InCdF3 (Pm-3m)

InCdF3 was built from InZnF3 (Pm-3m) by replacing Zn by Cd.

How was it computed?
The geometry is from HSE06 (VASP, 520 eV cutoff) under symmetry constraints. Single-point runs followed with G0W0@r2SCAN (VASP). Values from r2SCAN (VASP) follow a separate relaxation.

Computing times, on virtual CPUs of a shared Intel Xeon server
Method | k-points | One run
HSE06 (VASP) | 5×5×5 | not given
r2SCAN (VASP) | 6×6×6 | not given
mBJ (VASP) | 6×6×6 | not given
TASK (GPAW) | 6×6×6 | 52 s on 2 CPUs
DD-r2SCANH (VASP) | 4×4×4 | not given
G0W0@r2SCAN (VASP) | 4×4×4 | not given
evGW@r2SCAN (VASP) | 2×2×2 | not given
G0W0+BSE (VASP) | 7×7×7 | not given
One run is the wall time to compute the 5-atom cell from scratch, at fixed geometry with those k-points, plus any analysis of its bands, orbitals and charges, which differs between methods. One run of DD-r2SCANH (VASP) leaves out the run for its permittivity. Semilocal runs correct the energies, forces and stresses of HSE06 (VASP) for a coarse k-mesh, and a single run's time leaves them out. The time of a method with +BSE in its name includes its semilocal bands and screening, but not the run whose gap it borrows.

A machine-learned potential finds that this structure, once disturbed, distorts and gains at least 29 meV per atom. The G0W0@r2SCAN gap is rough, as its basis and k-mesh aren't fully converged.

Where are the atoms?
The crystal is cubic (Pm-3m). Its primitive cell in extended XYZ format, in Å:
5
Lattice="4.4548 0 0 0 4.4548 0 0 0 4.4548" pbc="T T T"
F 2.227 0 0
F 0 2.227 0
F 0 0 2.227
Cd 0 0 0
In 2.227 2.227 2.227

Cd has 6 F at 2.23 Å.

What is known of its stability?
At 0 K, PBEsol in the program Quantum ESPRESSO finds it unstable, with imaginary vibration at the zone centre (down to 92i cm⁻¹).

What does the calculation predict?
Property | HSE06 | G0W0@r2SCAN | r2SCAN
Band gap (eV) | 4.15 | 5.51 | 3.44
Formation energy (eV/atom) | −2.010 | n/a | −2.140
Volume per atom (Å³) | 17.68 | n/a | 17.27
Harmonic-mean electron mass (m_e) | n/a | n/a | 0.552
Harmonic-mean hole mass (m_e) | n/a | n/a | 1.94

In HSE06 the gap is indirect. evGW@r2SCAN tends to overestimate gaps. The self-consistent evGW@r2SCAN in the program VASP gives a band gap of 6.17 eV. Excitons were added by the Bethe-Salpeter equation (G0W0+BSE, in VASP), on r2SCAN bands moved rigidly to the gap of G0W0@r2SCAN. In tests, such excitons' binding energies lay 10 to 90% above those of published calculations. The ions are held still. In a polar crystal their screening weakens the real binding, at times severalfold if it is well under 1 eV. The equation's k-mesh and limited bands can put its refractive index 5% off, or 10% near the absorption edge. Too narrow a borrowed gap puts the excitons too low by as much, and an index too high. In G0W0+BSE, the lowest direct exciton's binding energy is 0.61 eV, the lowest bright exciton's energy is 5.06 eV and the mean refractive index at 589 nm is 1.86. The binding energy counts from the smallest direct gap, and that exciton is bright.